Relaxed structures: In2GaSe3

One point defect at a time was put into In2GaSe3: Ga vacancy; In vacancy (next to 1 In and 3 Se); Ga-on-In antisite (next to 1 In and 3 Se). The perfect cell has 36 atoms. Its lattice was held, and the atoms relaxed.

A neutral Ga vacancy in In2GaSe3 (C2/m), 36-atom cell, spin-polarized, relaxed in r2SCAN+D3(BJ):
35
Lattice="5.6128 -5.9601 -0.0037 -5.6128 -5.9601 0.0037 4.991 0 -14.0216" pbc="T T T"
In 3.676 -7.949 -13.776
In 3.676 -3.971 -13.776
In 9.303 -5.96 -13.74
Se 2.548 -5.96 -12.452
Se 2.558 -9.926 -12.411
Se 2.558 -1.994 -12.411
Se 5.617 -9.938 -10.828
Se 5.618 -5.96 -10.813
Se 5.617 -1.982 -10.828
Ga 4.766 -7.95 -9.555
Ga -0.873 -5.96 -9.575
Ga 4.766 -3.97 -9.555
In 2.137 -7.976 -9.142
In 7.721 -5.96 -9.073
In 2.137 -3.944 -9.142
Se 6.493 -7.961 -7.782
Se 0.97 -5.96 -7.818
Se 6.493 -3.959 -7.782
Se 3.606 -5.96 -6.442
Se 3.949 -9.972 -6.104
Se 3.949 -1.948 -6.104
In 2.881 -7.879 -4.742
In 2.881 -4.042 -4.742
In -2.589 -5.96 -4.625
Ga 0.216 -8.026 -4.377
Ga 0.216 -3.894 -4.377
Se -0.494 -10.061 -3.342
Se -0.494 -1.859 -3.342
Se -0.499 -5.96 -3.053
Se 2.47 -9.921 -1.712
Se 2.495 -5.96 -1.673
Se 2.47 -2 -1.712
In -4.276 -5.96 -0.41
In 1.351 -7.947 -0.35
In 1.351 -3.973 -0.35

A neutral Ga vacancy in In2GaSe3 (C2/m), 36-atom cell, spin-polarized, relaxed in rVV10:
35
Lattice="5.7487 -6.1272 0.0279 -5.7487 -6.1272 -0.0279 5.0331 0 -13.7949" pbc="T T T"
In 3.682 -8.172 -13.563
In 3.682 -4.083 -13.563
In 9.444 -6.127 -13.494
Se 2.557 -10.206 -12.158
Se 2.542 -6.127 -12.199
Se 2.557 -2.049 -12.158
Se 5.685 -10.211 -10.696
Se 5.683 -6.127 -10.683
Se 5.685 -2.044 -10.696
Ga 4.817 -8.17 -9.388
Ga -0.946 -6.127 -9.429
Ga 4.817 -4.084 -9.388
In 2.119 -8.203 -9.004
In 2.119 -4.051 -9.004
In 7.844 -6.127 -8.913
Se 6.591 -8.179 -7.578
Se 0.936 -6.127 -7.649
Se 6.591 -4.076 -7.578
Se 3.732 -6.127 -6.364
Se 4.032 -10.253 -6.067
Se 4.032 -2.002 -6.067
In 2.953 -8.104 -4.682
In 2.953 -4.151 -4.682
In -2.72 -6.127 -4.581
Ga 0.207 -8.25 -4.334
Ga 0.207 -4.004 -4.334
Se -0.516 -10.329 -3.249
Se -0.516 -1.925 -3.249
Se -0.521 -6.127 -2.995
Se 2.508 -10.201 -1.713
Se 2.536 -6.127 -1.676
Se 2.508 -2.054 -1.713
In -4.382 -6.127 -0.403
In 1.382 -8.17 -0.308
In 1.382 -4.085 -0.308

A neutral In vacancy (next to 1 In and 3 Se) in In2GaSe3 (C2/m), 36-atom cell, spin-polarized, relaxed in r2SCAN+D3(BJ):
35
Lattice="5.6128 -5.9601 -0.0037 -5.6128 -5.9601 0.0037 4.991 0 -14.0216" pbc="T T T"
In 3.503 -7.79 -13.793
In 3.503 -4.131 -13.793
Se 2.873 -10.113 -12.67
Se 2.873 -1.807 -12.67
Se 2.965 -5.96 -11.914
Se 0.18 -7.98 -10.913
Se 5.625 -5.96 -10.882
Se 0.18 -3.94 -10.913
Ga -0.666 -5.96 -9.687
Ga 4.885 -7.992 -9.579
Ga 4.885 -3.928 -9.579
In 2.264 -7.951 -9.179
In 7.927 -5.96 -9.18
In 2.264 -3.969 -9.179
Se 1.033 -9.957 -7.864
Se 1.028 -5.96 -7.88
Se 1.033 -1.963 -7.864
Se 3.956 -9.955 -6.171
Se 3.956 -1.966 -6.171
Se 3.98 -5.96 -6.148
In 2.721 -7.942 -4.857
In 2.721 -3.978 -4.857
In -2.894 -5.96 -4.8
Ga 0.097 -7.921 -4.43
Ga 5.698 -5.96 -4.364
Ga 0.097 -3.999 -4.43
Se -0.787 -9.873 -3.149
Se -0.764 -5.96 -3.122
Se -0.787 -2.047 -3.149
Se 2.457 -5.96 -1.806
Se 1.841 -10.255 -1.141
Se 1.841 -1.665 -1.141
In 1.311 -7.847 -0.283
In 1.311 -4.073 -0.283
In 4.789 -5.96 -0.247

A neutral In vacancy (next to 1 In and 3 Se) in In2GaSe3 (C2/m), 36-atom cell, spin-polarized, relaxed in rVV10:
35
Lattice="5.7487 -6.1272 0.0279 -5.7487 -6.1272 -0.0279 5.0331 0 -13.7949" pbc="T T T"
In 3.537 -8.047 -13.638
In 3.537 -4.207 -13.638
Se 2.796 -10.344 -12.348
Se 2.796 -1.91 -12.348
Se 2.969 -6.127 -11.778
Se 5.857 -10.189 -10.77
Se 5.857 -2.065 -10.77
Se 5.657 -6.127 -10.738
Ga -0.745 -6.127 -9.519
Ga 4.934 -8.225 -9.392
Ga 4.934 -4.029 -9.392
In 2.244 -8.176 -9.028
In 8.044 -6.127 -9.029
In 2.244 -4.079 -9.028
Se 1.002 -10.237 -7.684
Se 1.003 -6.127 -7.684
Se 1.002 -2.018 -7.684
Se 4.037 -10.23 -6.107
Se 4.05 -6.127 -6.085
Se 4.037 -2.024 -6.107
In 2.791 -8.172 -4.741
In -2.959 -6.127 -4.715
In 2.791 -4.082 -4.741
Ga 0.098 -8.157 -4.373
Ga 0.098 -4.097 -4.373
Ga 5.839 -6.127 -4.291
Se -0.788 -10.169 -3.048
Se -0.759 -6.127 -3.038
Se -0.788 -2.085 -3.048
Se 2.398 -6.127 -1.79
Se 2.032 -10.512 -1.3
Se 2.032 -1.743 -1.3
In 1.346 -8.16 -0.265
In 1.346 -4.094 -0.265
In 4.675 -6.127 -0.167

A neutral Ga-on-In antisite (next to 1 In and 3 Se) in In2GaSe3 (C2/m), 36-atom cell, relaxed in r2SCAN+D3(BJ):
36
Lattice="5.6128 -5.9601 -0.0037 -5.6128 -5.9601 0.0037 4.991 0 -14.0216" pbc="T T T"
In 3.661 -7.919 -13.751
In 9.447 -5.96 -13.83
In 3.661 -4.001 -13.751
Se 2.648 -9.972 -12.429
Se 2.459 -5.96 -12.433
Se 2.648 -1.948 -12.429
Se 5.632 -5.96 -10.851
Se 5.676 -9.92 -10.838
Se 5.676 -2 -10.838
Ga 4.812 -7.948 -9.563
Ga -0.787 -5.96 -9.577
Ga 4.812 -3.972 -9.563
In 7.798 -5.96 -9.177
In 2.185 -7.954 -9.136
In 2.185 -3.966 -9.136
Se 0.966 -9.947 -7.825
Se 0.966 -5.96 -7.824
Se 0.966 -1.973 -7.825
Se 4 -9.941 -6.191
Se 4.006 -5.96 -6.177
Se 4 -1.98 -6.191
In 2.784 -7.951 -4.869
In 2.784 -3.969 -4.869
In -2.831 -5.96 -4.845
Ga 0.156 -7.944 -4.455
Ga 0.156 -3.976 -4.455
Ga 5.758 -5.96 -4.424
Se -0.702 -9.913 -3.167
Se -0.673 -5.96 -3.177
Se -0.702 -2.008 -3.167
Se 2.473 -5.96 -1.655
Se 2.342 -10.024 -1.579
Se 2.342 -1.896 -1.579
In 1.36 -7.923 -0.266
Ga -4.184 -5.96 -0.279
In 1.36 -3.997 -0.266

A neutral Ga-on-In antisite (next to 1 In and 3 Se) in In2GaSe3 (C2/m), 36-atom cell, relaxed in rVV10:
36
Lattice="5.7487 -6.1272 0.0279 -5.7487 -6.1272 -0.0279 5.0331 0 -13.7949" pbc="T T T"
In 3.668 -8.143 -13.552
In 9.592 -6.127 -13.595
In 3.668 -4.111 -13.552
Se 2.651 -10.248 -12.184
Se 2.455 -6.127 -12.2
Se 2.651 -2.006 -12.184
Se 5.746 -10.199 -10.701
Se 5.7 -6.127 -10.716
Se 5.746 -2.056 -10.701
Ga 4.868 -8.171 -9.393
Ga -0.866 -6.127 -9.434
Ga 4.868 -4.083 -9.393
In 2.173 -8.179 -9
In 7.921 -6.127 -9.013
In 2.173 -4.075 -9
Se 0.938 -10.227 -7.655
Se 0.941 -6.127 -7.653
Se 0.938 -2.027 -7.655
Se 4.071 -10.218 -6.136
Se 4.074 -6.127 -6.123
Se 4.071 -2.037 -6.136
In 2.84 -8.173 -4.777
In -2.91 -6.127 -4.789
In 2.84 -4.082 -4.777
Ga 0.143 -8.167 -4.398
Ga 0.143 -4.088 -4.398
Ga 5.883 -6.127 -4.344
Se -0.727 -10.193 -3.077
Se -0.7 -6.127 -3.087
Se -0.727 -2.062 -3.077
Se 2.506 -6.127 -1.658
Se 2.383 -10.297 -1.595
Se 2.383 -1.958 -1.595
Ga -4.288 -6.127 -0.3
In 1.391 -8.147 -0.23
In 1.391 -4.107 -0.23
